Trigonal Hg3Zn2SeTe4 from first principles

The starting structure is that of HgTe (F-43m), with 2/5 of the Hg replaced by Zn and 1/5 of the Te replaced by Se in one ordered arrangement.

Structure relaxed by PBEsol in a DFT program. Relaxed separately: the machine-learned potential MACE-MPA-0.

Computing times, on virtual CPUs of a shared Intel Xeon (Granite Rapids) server
Method | k-points | One run
PBEsol | 6×6×6 | 1.7 min on 2 CPUs
r2SCAN+D4 | 6×6×6 | 4.7 min on 1 CPU
MACE-MPA-0 | n/a | under 1 s on 1 CPU
One run is the wall time to compute the 10-atom cell from scratch, at fixed geometry with those k-points, plus any analysis of its bands, orbitals and charges, which differs between methods.

The crystal is trigonal (R3m). Its primitive cell in fractional coordinates:
a, b, c = 4.42, 4.42, 18.304 Å; α, β, γ = 90°, 96.94°, 120°
Zn 0.0081 0.004 0.0121
Zn 0.5965 0.7982 0.3947
Se 0.6961 0.348 0.0441
Te 0.9114 0.9557 0.867
Te 0.1024 0.5512 0.6537
Te 0.2924 0.1462 0.4387
Te 0.5001 0.7501 0.2502
Hg 0.2046 0.6023 0.8069
Hg 0.3951 0.1975 0.5926
Hg 0.7933 0.3966 0.1899

At 0 K, MACE-MPA-0 finds no imaginary vibration in a supercell of 40 atoms.

Property | PBEsol | MACE-MPA-0
Formation energy (eV/atom) | −0.234 | −0.293
Volume per atom (Å³) | 30.67 | 32.82
Bulk modulus (GPa) | n/a | 39

It has no band gap in PBEsol.